Trigonal Ga3Al2As2Sb3 from first principles

The starting structure is that of GaSb (F-43m), with 2/5 of the Ga replaced by Al and 2/5 of the Sb replaced by As in one ordered arrangement.

How was it computed?
VASP relaxed the cell in PBE, with PBE PAW potentials (Al, Ga_d, As, Sb), a 450 eV cutoff, Gaussian smearing of 0.02 eV. A copy was also relaxed with the machine-learned potential PET-MAD-S 1.6.

Computing times, on virtual CPUs of a shared server
Method | k-points | One run
PBE (VASP) | 7×7×7 | 6.5 min on 1 CPU
PET-MAD-S 1.6 | n/a | under 1 s on 1 CPU
One run is the wall time to compute the 10-atom cell from scratch, at fixed geometry with those k-points, plus any analysis of its bands, orbitals and charges, which differs between methods.

Where are the atoms?
Trigonal, R3m (No. 160, hexagonal axes), with a = 4.259 Å, c = 52.165 Å
Al 3a (0, 0, 0.9953), 3a (0, 0, 0.5999)
Ga 3a (0, 0, 0.2046), 3a (0, 0, 0.8016), 3a (0, 0, 0.3987)
As 3a (0, 0, 0.6478), 3a (0, 0, 0.2525)
Sb 3a (0, 0, 0.8529), 3a (0, 0, 0.4499), 3a (0, 0, 0.0470)

What is known of its stability?
At 0 K, PBE finds no imaginary vibration at the zone centre.

What does the calculation predict?
Property | PBE | PET-MAD-S 1.6
Formation energy (eV/atom) | −0.249 | −0.352
Volume per atom (Å³) | 27.31 | 26.41
Bulk modulus (GPa) | n/a | 58
Highest TO phonon at Γ (cm⁻¹) | 340 | 362

It has no band gap in PBE.